Relaxed structures: GaAlNP

Films of GaAlNP with (010) faces were cut to different thicknesses. Each has the bulk's composition, and bare surfaces. Indices refer to the conventional cell of the ordered crystal (Cm). The in-plane lattice was held at the bulk's, and all atoms relaxed.

The (010) surface of GaAlNP (Cm), 3.5 Å film, relaxed in PBEsol (Quantum ESPRESSO):
16
Lattice="11.3751 0.0025 0 -0.0799 6.0405 0 0 0 14.7435" pbc="T T F"
P 1.689 5.066 5.654
P 5.113 0.942 5.867
Al 2.882 0.829 6.485
Ga 2.969 3.733 7.018
Al 5.87 5.241 7.103
Ga -0.04 5.321 7.146
N 10.467 0.884 7.202
N 2.012 2.153 7.328
N 7.659 5.174 7.416
N 4.739 3.903 7.541
Al 0.222 2.22 7.641
Ga 5.687 2.302 7.597
Ga 8.697 0.714 7.726
Al 8.529 3.85 8.258
P 10.761 3.964 8.877
P 7.417 2.047 9.09

The (010) surface of GaAlNP (Cm), 5.2 Å film, relaxed in PBEsol (Quantum ESPRESSO):
24
Lattice="11.3751 0.0025 0 -0.0799 6.0405 0 0 0 16.4869" pbc="T T F"
P 4.89 1.425 6.121
P 2.221 4.73 6.078
Ga 8.796 0.638 6.719
N 10.654 0.749 6.68
Ga 0.068 5.137 6.678
N 7.557 5.207 6.694
Al 2.79 0.867 6.805
Al 5.751 5.418 6.837
Al 11.345 1.607 8.243
N 1.945 1.737 8.243
P 7.765 2.088 8.243
Ga 5.443 2.333 8.243
P 10.455 3.782 8.243
Ga 2.861 3.966 8.243
N 4.974 4.327 8.243
Al 8.142 4.337 8.243
Al 5.751 5.418 9.65
Al 2.79 0.867 9.682
Ga 8.796 0.638 9.768
N 10.654 0.749 9.807
Ga 0.068 5.137 9.809
N 7.557 5.207 9.792
P 4.89 1.425 10.365
P 2.221 4.73 10.409

The (010) surface of GaAlNP (Cm), 7.0 Å film, relaxed in PBEsol (Quantum ESPRESSO):
32
Lattice="11.3751 0.0025 0 -0.0799 6.0405 0 0 0 18.2304" pbc="T T F"
P 2.165 4.835 5.91
P 4.929 1.213 6.008
Ga 0.108 5.234 6.74
N 10.654 0.825 6.812
Ga 8.819 0.628 6.914
Al 2.832 0.846 6.854
N 7.554 5.221 6.965
Al 5.742 5.346 7.032
Ga 5.551 2.222 8.002
Ga 2.85 3.862 7.969
N 1.981 1.939 8.127
N 4.946 4.086 8.217
Al -0.022 1.768 8.257
P 10.525 3.97 8.346
P 7.812 2.051 8.37
Al 8.228 4.298 8.397
Al 2.581 1.276 9.834
P 4.877 0.949 9.884
P 2.085 5.07 9.86
N 10.673 1.067 10.013
Al 5.626 4.79 9.974
N 7.629 4.96 10.103
Ga 11.199 5.243 10.228
Ga 8.577 0.843 10.262
Al 0.094 2.325 11.199
N 1.906 2.199 11.266
Ga 3.091 3.647 11.317
N 4.927 3.844 11.418
Al 8.48 3.868 11.376
Ga 5.836 2.215 11.49
P 10.576 4.234 12.222
P 7.892 1.816 12.321

The (010) surface of GaAlNP (Cm), 8.7 Å film, relaxed in PBEsol (Quantum ESPRESSO):
40
Lattice="11.3751 0.0025 0 -0.0799 6.0405 0 0 0 19.9738" pbc="T T F"
P 2.258 4.799 6.013
P 4.861 1.308 6.067
Ga 0.147 5.18 6.705
Ga 8.856 0.608 6.787
N 10.703 0.773 6.806
N 7.553 5.236 6.878
Al 2.838 0.825 7.001
Al 5.752 5.426 7.026
Ga 5.545 2.297 8.051
Ga 2.888 3.836 8.072
P 7.823 2.092 8.164
P 10.475 3.853 8.18
Al -0.015 1.686 8.308
N 1.964 1.878 8.3
N 4.982 4.192 8.284
Al 8.196 4.334 8.351
Ga 8.631 0.884 9.987
N 10.719 0.911 9.987
Al 2.582 1.228 9.987
P 4.886 1.169 9.987
P 2.157 4.932 9.987
Al 5.605 4.932 9.987
N 7.6 5.084 9.987
Ga 11.233 5.073 9.987
Al 8.196 4.334 11.623
Al -0.015 1.686 11.666
N 1.964 1.878 11.673
N 4.982 4.192 11.69
P 7.823 2.092 11.81
P 10.475 3.853 11.794
Ga 5.545 2.297 11.923
Ga 2.888 3.836 11.902
Al 5.752 5.426 12.947
Al 2.838 0.825 12.973
N 7.553 5.236 13.096
Ga 8.856 0.608 13.187
N 10.703 0.773 13.168
Ga 0.147 5.18 13.269
P 4.861 1.308 13.907
P 2.258 4.799 13.96
